Crystal record: Al4Zr4Te3Se (I4mm)

Al4Zr4Te3Se was modelled from ScZrTe (P4/nmm) by replacing Sc by Al, then replacing 25% of the Te by Se in an ordered pattern.

The geometry is from r2SCAN (VASP, 450 eV cutoff) under symmetry constraints. Values from PBEsol (VASP) follow a separate relaxation.

Computing times, on virtual CPUs of a shared Intel Xeon server
Method | k-points | One run
r2SCAN (VASP) | 6×6×6 | not given
r2SCAN (GPAW) | 6×6×6 | 5.9 min on 6 CPUs
PBEsol (VASP) | 6×6×6 | not given
SCAN+rVV10 (VASP) | 6×6×6 | not given
One run is the wall time to compute the 12-atom cell from scratch, at fixed geometry with those k-points, plus any analysis of its bands, orbitals and charges, which differs between methods.

The density of states is a broadened average over interpolated bands, and can be 20% or more from the value at the Fermi level itself.

The crystal is tetragonal (I4mm). Its primitive cell in fractional coordinates:
a, b, c = 6.467, 6.467, 7.925 Å; α, β, γ = 114.08°, 114.08°, 90°
Al 0.9007 0.9007 0.3014
Al 0.3889 0.3889 0.2779
Al 0.6089 0.1089 0.7178
Al 0.1089 0.6089 0.7178
Zr 0.9989 0.9989 0.996
Zr 0.4971 0.4971 0.996
Zr 0.9989 0.4971 0.996
Zr 0.4971 0.9989 0.996
Se 0.1009 0.1009 0.7019
Te 0.5952 0.5952 0.6904
Te 0.4022 0.9022 0.3044
Te 0.9022 0.4022 0.3044

Formation energy (eV/atom): r2SCAN gives −0.309, PBEsol gives −0.324
Volume per atom (Å³): r2SCAN gives 22.56, PBEsol gives 21.87
Density of states within 0.4 eV of E_F (states/eV per atom): r2SCAN gives 0.65, PBEsol gives 0.68

It has no band gap in r2SCAN, and the states at the Fermi level are mainly Zr d. The machine-learned potential MACE-MPA-0 has no result, as it relaxes the crystal to another structure.

Its r2SCAN energy of mixing from AlZrTe and AlZrSe in the P4/nmm structure is +11 meV/atom.